Computed properties of Li6SnSi2F18 (P3)

Li6SnSi2F18 was modelled from Li2GeF6 (P321) by replacing Ge by Sn, then replacing 66.7% of the Sn by Si in an ordered pattern.

HSE06: hybrid DFT (our DFT code), gave the structure
G0W0@HSE06: many-body GW (VASP), at the HSE06 geometry
r2SCAN: meta-GGA DFT (our DFT code), relaxed for itself

Computing times, on virtual CPUs of a shared Intel Xeon server
Method | k-points | One run
HSE06 (our DFT code) | 3×3×4 | 4.8 min on 8 CPUs
r2SCAN (our DFT code) | 3×3×4 | 3.2 min on 2 CPUs
r2SCAN+D3(BJ) (our DFT code) | 3×3×4 | 1.8 min on 2 CPUs
r2SCAN0 (our DFT code) | 2×2×3 | 6.7 min on 2 CPUs
G0W0@HSE06 (VASP) | 1×1×2 | not given
evGW0@PBEsol (VASP) | 1×1×2 | not given
One run is the wall time to compute the 27-atom cell from scratch, at fixed geometry with those k-points, plus any analysis of its bands, orbitals and charges, which differs between methods. Semilocal runs correct the energies, forces and stresses of HSE06 (our DFT code) for a coarse k-mesh, and a single run's time leaves them out.

The G0W0@HSE06 gap is rough, as its basis and k-mesh aren't fully converged.

data_Li6SnSi2F18
_symmetry_space_group_name_H-M 'P3'
_symmetry_Int_Tables_number 143
_cell_length_a 8.422
_cell_length_b 8.422
_cell_length_c 4.64
_cell_angle_alpha 90
_cell_angle_beta 90
_cell_angle_gamma 120
loop_
_atom_site_label
_atom_site_fract_x
_atom_site_fract_y
_atom_site_fract_z
Li1 0.29 0.2785 0.008
Li2 0.3751 0.0163 0.4905
F1 0.0923 0.19 0.7246
F2 0.4749 0.2296 0.8074
F3 0.2153 0.442 0.2043
F4 0.1104 0.5702 0.7343
F5 0.584 0.1433 0.2222
F6 0.1913 0.0917 0.3091
Si1 0.6667 0.3333 0.0125
Sn1 0.3333 0.6667 0.9694
Si2 0 0 0.5171

Its HSE06 energy of mixing from Li2SnF6 and Li2SiF6 in the P321 structure is +3 meV/atom.

Property | HSE06 | G0W0@HSE06 | r2SCAN
Band gap (eV) | 8.67 | 11.93 | 7.08
Formation energy (eV/atom) | −3.130 | n/a | −3.240
Volume per atom (Å³) | 10.56 | n/a | 10.21
Harmonic-mean electron mass (m_e) | 1.401 | n/a | 1.559

The self-consistent evGW0@PBEsol in the program VASP gives a band gap of 11.67 eV.